Relaxed structures: CuO

Biaxial strain was applied to CuO in the (100) plane. Positive strain is tensile. The atoms and the rest of the lattice relaxed, so that the only stress is the imposed one.

CuO (P42/mmc), relaxed in vdW-DF3-opt2 (Quantum ESPRESSO):
{"group": "P4_2/mmc", "cell": {"a": 2.91, "c": 5.143}, "sites": [["Cu", "2c", 0, 0.5, 0], ["O", "2e", 0, 0, 0.25]]}

CuO (P42/mmc), relaxed in vdW-DF-cx (SIESTA):
{"group": "P4_2/mmc", "cell": {"a": 2.905, "c": 5.167}, "sites": [["Cu", "2c", 0, 0.5, 0], ["O", "2e", 0, 0, 0.25]]}

CuO (P42/mmc), +1.5% biaxial strain in the (100) plane, relaxed in r2SCAN (our DFT code):
{"group": "Pmmm", "cell": {"a": 2.854, "b": 2.939, "c": 5.199}, "sites": [["Cu", "1d", 0.5, 0, 0.5], ["Cu", "1e", 0, 0.5, 0], ["O", "2q", 0, 0, 0.2488]]}

CuO (P42/mmc), +1.5% biaxial strain in the (100) plane, relaxed in PBEsol (our DFT code):
{"group": "Pmmm", "cell": {"a": 2.851, "b": 2.938, "c": 5.167}, "sites": [["Cu", "1d", 0.5, 0, 0.5], ["Cu", "1e", 0, 0.5, 0], ["O", "2q", 0, 0, 0.2483]]}

CuO (P42/mmc), +1.5% biaxial strain in the (100) plane, relaxed in r2SCAN+rVV10 (VASP):
{"group": "Pmmm", "cell": {"a": 2.842, "b": 2.928, "c": 5.208}, "sites": [["Cu", "1d", 0.5, 0, 0.5], ["Cu", "1e", 0, 0.5, 0], ["O", "2q", 0, 0, 0.2485]]}

CuO (P42/mmc), +1.5% biaxial strain in the (100) plane, relaxed in HSE06 (our DFT code):
{"group": "Pmmm", "cell": {"a": 2.864, "b": 2.959, "c": 5.194}, "sites": [["Cu", "1d", 0.5, 0, 0.5], ["Cu", "1e", 0, 0.5, 0], ["O", "2q", 0, 0, 0.2516]]}

CuO (P42/mmc), +1.5% biaxial strain in the (100) plane, relaxed in vdW-DF-cx (SIESTA):
{"group": "Pmmm", "cell": {"a": 2.863, "b": 2.948, "c": 5.244}, "sites": [["Cu", "1d", 0.5, 0, 0.5], ["Cu", "1e", 0, 0.5, 0], ["O", "2q", 0, 0, 0.2481]]}

CuO (P42/mmc), +3% biaxial strain in the (100) plane, relaxed in r2SCAN (our DFT code):
{"group": "Pmmm", "cell": {"a": 2.816, "b": 2.982, "c": 5.276}, "sites": [["Cu", "1d", 0.5, 0, 0.5], ["Cu", "1e", 0, 0.5, 0], ["O", "2q", 0, 0, 0.2482]]}

CuO (P42/mmc), +3% biaxial strain in the (100) plane, relaxed in PBEsol (our DFT code):
{"group": "Pmmm", "cell": {"a": 2.811, "b": 2.982, "c": 5.243}, "sites": [["Cu", "1d", 0.5, 0, 0.5], ["Cu", "1e", 0, 0.5, 0], ["O", "2q", 0, 0, 0.2471]]}

CuO (P42/mmc), +3% biaxial strain in the (100) plane, relaxed in r2SCAN+rVV10 (VASP):
{"group": "Pmmm", "cell": {"a": 2.805, "b": 2.971, "c": 5.285}, "sites": [["Cu", "1d", 0.5, 0, 0.5], ["Cu", "1e", 0, 0.5, 0], ["O", "2q", 0, 0, 0.2476]]}

CuO (P42/mmc), +3% biaxial strain in the (100) plane, relaxed in HSE06 (our DFT code):
{"group": "Pmmm", "cell": {"a": 2.819, "b": 3.003, "c": 5.27}, "sites": [["Cu", "1d", 0.5, 0, 0.5], ["Cu", "1e", 0, 0.5, 0], ["O", "2q", 0, 0, 0.2538]]}

CuO (P42/mmc), +3% biaxial strain in the (100) plane, relaxed in vdW-DF-cx (SIESTA):
{"group": "Pmmm", "cell": {"a": 2.824, "b": 2.992, "c": 5.321}, "sites": [["Cu", "1d", 0.5, 0, 0.5], ["Cu", "1e", 0, 0.5, 0], ["O", "2q", 0, 0, 0.2467]]}

CuO (P42/mmc), +4.5% biaxial strain in the (100) plane, relaxed in r2SCAN (our DFT code):
{"group": "Pmmm", "cell": {"a": 2.782, "b": 3.026, "c": 5.353}, "sites": [["Cu", "1d", 0.5, 0, 0.5], ["Cu", "1e", 0, 0.5, 0], ["O", "2q", 0, 0, 0.2481]]}

CuO (P42/mmc), +4.5% biaxial strain in the (100) plane, relaxed in PBEsol (our DFT code):
{"group": "Pmmm", "cell": {"a": 2.775, "b": 3.025, "c": 5.319}, "sites": [["Cu", "1d", 0.5, 0, 0.5], ["Cu", "1e", 0, 0.5, 0], ["O", "2q", 0, 0, 0.2465]]}

CuO (P42/mmc), +4.5% biaxial strain in the (100) plane, relaxed in optB88-vdW (VASP):
{"group": "Pmmm", "cell": {"a": 2.818, "b": 3.062, "c": 5.4}, "sites": [["Cu", "1d", 0.5, 0, 0.5], ["Cu", "1e", 0, 0.5, 0], ["O", "2q", 0, 0, 0.2471]]}

CuO (P42/mmc), +4.5% biaxial strain in the (100) plane, relaxed in vdW-DF3-opt2 (Quantum ESPRESSO):
{"group": "Pmmm", "cell": {"a": 2.792, "b": 3.041, "c": 5.374}, "sites": [["Cu", "1d", 0.5, 0, 0.5], ["Cu", "1e", 0, 0.5, 0], ["O", "2q", 0, 0, 0.2468]]}

CuO (P42/mmc), +4.5% biaxial strain in the (100) plane, relaxed in r2SCAN+rVV10 (VASP):
{"group": "Pmmm", "cell": {"a": 2.772, "b": 3.015, "c": 5.362}, "sites": [["Cu", "1d", 0.5, 0, 0.5], ["Cu", "1e", 0, 0.5, 0], ["O", "2q", 0, 0, 0.2473]]}

CuO (P42/mmc), +4.5% biaxial strain in the (100) plane, relaxed in HSE06 (our DFT code):
{"group": "Pmmm", "cell": {"a": 2.768, "b": 3.047, "c": 5.347}, "sites": [["Cu", "1d", 0.5, 0, 0.5], ["Cu", "1e", 0, 0.5, 0], ["O", "2q", 0, 0, 0.2589]]}

CuO (P42/mmc), +4.5% biaxial strain in the (100) plane, relaxed in vdW-DF-cx (SIESTA):
{"group": "Pmmm", "cell": {"a": 2.792, "b": 3.035, "c": 5.399}, "sites": [["Cu", "1d", 0.5, 0, 0.5], ["Cu", "1e", 0, 0.5, 0], ["O", "2q", 0, 0, 0.2457]]}

CuO (P42/mmc), +4.5% biaxial strain in the (100) plane, other dimensions held, relaxed in r2SCAN (our DFT code):
{"group": "Pmmm", "cell": {"a": 2.895, "b": 3.026, "c": 5.353}, "sites": [["Cu", "1d", 0.5, 0, 0.5], ["Cu", "1e", 0, 0.5, 0], ["O", "2q", 0, 0, 0.2495]]}

CuO (P42/mmc), +4.5% biaxial strain in the (100) plane, other dimensions held, relaxed in PBEsol (our DFT code):
{"group": "Pmmm", "cell": {"a": 2.895, "b": 3.025, "c": 5.319}, "sites": [["Cu", "1d", 0.5, 0, 0.5], ["Cu", "1e", 0, 0.5, 0], ["O", "2q", 0, 0, 0.2488]]}

CuO (P42/mmc), +4.5% biaxial strain in the (100) plane, other dimensions held, relaxed in r2SCAN+rVV10 (VASP):
{"group": "Pmmm", "cell": {"a": 2.885, "b": 3.015, "c": 5.362}, "sites": [["Cu", "1d", 0.5, 0, 0.5], ["Cu", "1e", 0, 0.5, 0], ["O", "2q", 0, 0, 0.2491]]}

CuO (P42/mmc), +4.5% biaxial strain in the (100) plane, other dimensions held, relaxed in HSE06 (our DFT code):
{"group": "Pmmm", "cell": {"a": 2.916, "b": 3.047, "c": 5.347}, "sites": [["Cu", "1d", 0.5, 0, 0.5], ["Cu", "1e", 0, 0.5, 0], ["O", "2q", 0, 0, 0.2549]]}

CuO (P42/mmc), +4.5% biaxial strain in the (100) plane, other dimensions held, relaxed in vdW-DF-cx (SIESTA):
{"group": "Pmmm", "cell": {"a": 2.905, "b": 3.035, "c": 5.399}, "sites": [["Cu", "1d", 0.5, 0, 0.5], ["Cu", "1e", 0, 0.5, 0], ["O", "2q", 0, 0, 0.2482]]}
